Cd3Hg2Te5 (Imm2)

Cd3Hg2Te5 was derived from Cd3Zn2Te5 (Imm2; itself made from CdTe by substitution) by replacing Zn by Hg.

Method
We optimised the atoms and lattice with plane-wave r2SCAN in our DFT code, keeping the symmetry. We then ran the hybrid HSE06 (our DFT code) on the result.

Computing times, on virtual CPUs of a shared AMD EPYC server
Method | k-points | One run
r2SCAN (our DFT code) | 6×6×6 | 2.9 min on 2 CPUs
MGGAC (VASP) | 6×6×6 | not given
r2SCAN+D3(BJ)-ATM (our DFT code) | 6×6×6 | 2.6 min on 2 CPUs
HSE12 (our DFT code) | 3×3×3 | 2.1 min on 2 CPUs
HSE06 (our DFT code) | 4×4×4 | 5.2 min on 6 CPUs
One run is the wall time to compute the 10-atom cell from scratch, at fixed geometry with those k-points, plus any analysis of its bands, orbitals and charges, which differs between methods. Semilocal runs correct the energies, forces and stresses of HSE06 (our DFT code) for a coarse k-mesh, and a single run's time leaves them out.

Spin-orbit coupling is left out of the properties listed below, though the crystal holds Hg and Te. For the thermal conductivity, force constants were fitted to randomly displaced supercells, with k-meshes of their own, for the phonons' Boltzmann equation with three-phonon, four-phonon and isotope scattering. The crystal is perfect, ordered and at its 0 K volume, and conduction and scattering by electrons are left out. With r2SCAN or PBEsol, half of about 90 measured crystals came within a fifth and nine in ten within a factor of 2, not counting the softest and most anharmonic, for which no value is given. Heat that tunnels between modes is added, by Wigner's formula. Where a gap was too narrow for Born charges, long-range dipole forces are left out, which in tests changed a value by up to about 10%. A random alloy can conduct several times less than an ordered one, and tens of times less if its masses differ widely. A learned potential lacks long-range dipole forces, and is typically 10 to 25% from DFT. The HSE06 k-mesh is coarse, which can put its gap about 0.05 eV off.

Properties
Property | r2SCAN | HSE06
Band gap (eV) | 0.40 | 0.78
Formation energy (eV/atom) | −0.417 | n/a
Volume per atom (Å³) | 35.35 | n/a
Mean lattice thermal conductivity at 300 K (W/(m K)) | 1.18 | n/a

In r2SCAN the gap is direct; the valence edge is mainly Te p; the conduction edge is mainly Cd s, Hg s and Te s. MGGAC in the program VASP disagrees on the band gap, giving 1.28 eV. PBEsol in our DFT code disagrees on the mean lattice thermal conductivity at 300 K, giving 1.71 W/(m K).

Stability
At 0 K, r2SCAN finds no imaginary vibration at the zone centre.

Structure
{"space_group": "Imm2 (No. 44)", "abc_angstrom": [4.646, 23.195, 6.56], "angles": [90, 90, 90], "sites": [["Hg", "4d", 0, 0.2, 0.0005], ["Cd", "4d", 0, 0.4002, 0.0003], ["Cd", "2a", 0, 0, 0], ["Te", "4d", 0, 0.0997, 0.7489], ["Te", "4d", 0, 0.3002, 0.7507], ["Te", "2b", 0.5, 0, 0.2492]]}